Relaxed structures: SnSi3

The amount of P in SnSi3 was varied, by putting it in place of one Si atom (next to 2 Si and 2 Sn) in cells of 32, 16 and 8 atoms. In each cell the atoms and the lattice relaxed.

SnSi3 (P2/m), relaxed in MS2 (GPAW):
{"group": "P2/m", "cell": {"a": 5.716, "b": 4.029, "c": 8.045, "beta": 90.31}, "sites": [["Si", "2m", 0.3654, 0, 0.1152], ["Si", "2m", 0.4093, 0, 0.6331], ["Si", "2n", 0.1363, 0.5, 0.1082], ["Sn", "2n", 0.1358, 0.5, 0.6408]]}

P substituting for Si (next to 2 Si and 2 Sn) in SnSi3 (P2/m), 4.17% P, relaxed in r2SCAN (VASP):
32
Lattice="5.6629 0 -8.0846 5.6787 -8.0675 0.0113 -5.6787 -8.0675 -0.0113" pbc="T T T"
Si 4.885 -14.122 -7.206
Si 3.589 -12.099 -7.159
Si 4.89 -10.078 -7.231
Si 3.6 -8.067 -7.163
Si 4.89 -6.057 -7.231
Si 3.589 -4.036 -7.159
Si 4.885 -2.013 -7.206
Si 9.278 -8.067 -7.144
Sn 0.77 -10.077 -5.184
Sn 6.437 -10.06 -5.201
Sn 0.77 -6.058 -5.184
Sn 6.437 -6.075 -5.201
Si 2.307 -12.106 -5.126
Si 2.351 -8.067 -5.121
Si 8.02 -8.067 -5.112
Si 2.307 -4.029 -5.126
Si 3.319 -12.098 -2.965
Si -2.348 -8.067 -2.962
Si 3.319 -4.037 -2.965
Sn -0.779 -10.088 -2.902
Sn 4.901 -10.094 -2.894
P 3.326 -8.067 -2.947
Sn -0.779 -6.047 -2.902
Sn 4.901 -6.041 -2.894
Si 0.771 -14.137 -0.855
Si 2.065 -12.109 -0.93
Si 0.789 -10.086 -0.883
Si -3.6 -8.067 -0.925
Si 2.093 -8.067 -0.908
Si 0.789 -6.049 -0.883
Si 2.065 -4.026 -0.93
Si 0.771 -1.998 -0.855

P substituting for Si (next to 2 Si and 2 Sn) in SnSi3 (P2/m), 4.17% P, relaxed in PBEsol (VASP):
32
Lattice="5.6474 0 -8.0617 5.6636 -8.0547 0.0115 -5.6636 -8.0547 -0.0115" pbc="T T T"
Si 4.867 -14.099 -7.186
Si 4.873 -10.061 -7.213
Si 4.873 -6.048 -7.213
Si 4.867 -2.01 -7.186
Si 3.58 -12.079 -7.141
Si 3.591 -8.055 -7.138
Si 9.254 -8.055 -7.127
Si 3.58 -4.03 -7.141
Sn 0.766 -10.061 -5.171
Sn 6.419 -10.044 -5.188
Sn 6.419 -6.066 -5.188
Sn 0.766 -6.049 -5.171
Si 2.301 -12.087 -5.115
Si 2.346 -8.055 -5.098
Si 8.001 -8.055 -5.097
Si 2.301 -4.022 -5.115
Si 3.305 -12.078 -2.957
Si -2.342 -8.055 -2.951
Si 3.305 -4.031 -2.957
Sn -0.778 -10.075 -2.892
Sn 4.89 -10.08 -2.884
P 3.321 -8.055 -2.939
Sn -0.778 -6.035 -2.892
Sn 4.89 -6.029 -2.884
Si 0.773 -14.114 -0.85
Si 2.058 -12.091 -0.925
Si 0.792 -10.07 -0.881
Si -3.591 -8.055 -0.918
Si 2.088 -8.055 -0.912
Si 0.792 -6.039 -0.881
Si 2.058 -4.019 -0.925
Si 0.773 -1.995 -0.85

P substituting for Si (next to 2 Si and 2 Sn) in SnSi3 (P2/m), 8.33% P, relaxed in r2SCAN (VASP):
16
Lattice="-5.605 4.0296 -0.0136 5.605 4.0296 0.0136 -0.0189 4.0296 -8.1766" pbc="T T T"
Si -0.783 6.05 -7.306
Si -0.783 10.069 -7.306
Si -2.068 8.059 -7.232
Si 3.551 8.059 -7.245
Sn 0.748 6.06 -5.255
Sn 0.748 10.059 -5.255
Si -3.3 8.059 -5.169
Si 2.316 8.059 -5.194
Si -2.375 4.03 -3.002
P 3.274 4.03 -2.973
Sn -0.764 2.038 -2.932
Sn -0.764 6.021 -2.932
Si 0.773 2.005 -0.877
Si -3.554 4.03 -0.928
Si 2.056 4.03 -0.928
Si 0.773 6.054 -0.877

P substituting for Si (next to 2 Si and 2 Sn) in SnSi3 (P2/m), 8.33% P, relaxed in PBEsol (VASP):
16
Lattice="-5.5818 4.0275 -0.0144 5.5818 4.0275 0.0144 -0.0201 4.0275 -8.1491" pbc="T T T"
Si -0.786 6.048 -7.284
Si -0.786 10.062 -7.284
Si -2.059 8.055 -7.199
Si 3.54 8.055 -7.233
Sn 0.742 6.058 -5.239
Si 2.31 8.055 -5.184
Sn 0.742 10.052 -5.239
Si -3.29 8.055 -5.141
Si -2.373 4.028 -2.992
P 3.264 4.028 -2.964
Sn -0.761 2.038 -2.92
Sn -0.761 6.017 -2.92
Si 0.777 2.004 -0.872
Si -3.541 4.028 -0.916
Si 2.044 4.028 -0.936
Si 0.777 6.051 -0.872

P substituting for Si (next to 2 Si and 2 Sn) in SnSi3 (P2/m), 16.7% P, relaxed in r2SCAN (VASP):
8
Lattice="0 -4.0513 0 -5.4862 0 -0.0205 -0.0298 0 -8.2643" pbc="T T T"
Si -0.778 -2.026 -7.395
Si -2.027 0 -7.339
Sn -4.762 -2.026 -5.34
Si -3.208 0 -5.254
Sn -0.764 -2.026 -2.96
P -2.34 0 -3.015
Si -4.714 -2.026 -0.905
Si -3.471 0 -0.932

P substituting for Si (next to 2 Si and 2 Sn) in SnSi3 (P2/m), 16.7% P, relaxed in PBEsol (VASP):
8
Lattice="0 -4.0494 0 -5.4574 0 -0.0208 -0.0301 0 -8.2416" pbc="T T T"
Si -0.781 -2.025 -7.377
Si -2.016 0 -7.318
Sn -4.739 -2.025 -5.328
Si -3.187 0 -5.233
P -2.33 0 -3.008
Sn -0.762 -2.025 -2.95
Si -4.683 -2.025 -0.904
Si -3.451 0 -0.933

P substituting for Si (next to 2 Si and 2 Sn) in SnSi3 (P2/m), 16.7% P, relaxed in MS2 (GPAW):
8
Lattice="0 -4.0303 0 -5.4878 0 -0.0251 -0.0369 0 -8.2324" pbc="T T T"
Si -0.779 -2.015 -7.365
Si -2.033 0 -7.311
Sn -4.774 -2.015 -5.315
Si -3.215 0 -5.233
Sn -0.771 -2.015 -2.953
P -2.341 0 -3.008
Si -4.718 -2.015 -0.913
Si -3.469 0 -0.931
